Monoclinic PdIr3Ge4 from first principles

This crystal was built from PdNi3Ge4 (Pm; itself made from NiGe by substitution) by replacing Ni by Ir.

How was it computed?
We optimised the atoms and lattice with plane-wave PBE in VASP, keeping the symmetry. For comparison we relaxed it with the machine-learned potential PET-OMat-S.

Computing times, on virtual CPUs of a shared server
Method | k-points | One run
PBE (VASP) | 7×11×6 | 2.4 min on 4 CPUs
LAK (VASP) | 7×11×6 | 5.2 min on 4 CPUs
PET-OMat-S | n/a | under 1 s on 1 CPU
One run is the wall time to compute the 8-atom cell from scratch, at fixed geometry with those k-points, plus any analysis of its bands, orbitals and charges, which differs between methods.

The density of states is a broadened average over interpolated bands, and can be 20% or more from the value at the Fermi level itself.

Where are the atoms?
The crystal is monoclinic (Pm). Its primitive cell in POSCAR format:
PdIr3Ge4
1.0
5.6331 0 -0.0185
0 3.6071 0
-0.0197 0 6.3489
Ir Ge Pd
3 4 1
Direct
0.4976 0.5 0.2911
0.001 0 0.7997
0.9978 0.5 0.2057
0.6972 0 0.0841
0.2995 0.5 0.9235
0.1858 0 0.4218
0.8183 0.5 0.5751
0.5028 0 0.699

What does the calculation predict?
Formation energy (eV/atom): PBE gives −0.369, PET-OMat-S gives −0.370
Volume per atom (Å³): PBE gives 16.13, PET-OMat-S gives 16.16
Bulk modulus (GPa): PET-OMat-S gives 160
Density of states at E_F (states/eV per atom): PBE gives 0.32

It has no band gap in PBE.

What is known of its stability?
At 0 K, PET-OMat-S finds no imaginary vibration in a supercell of 64 atoms.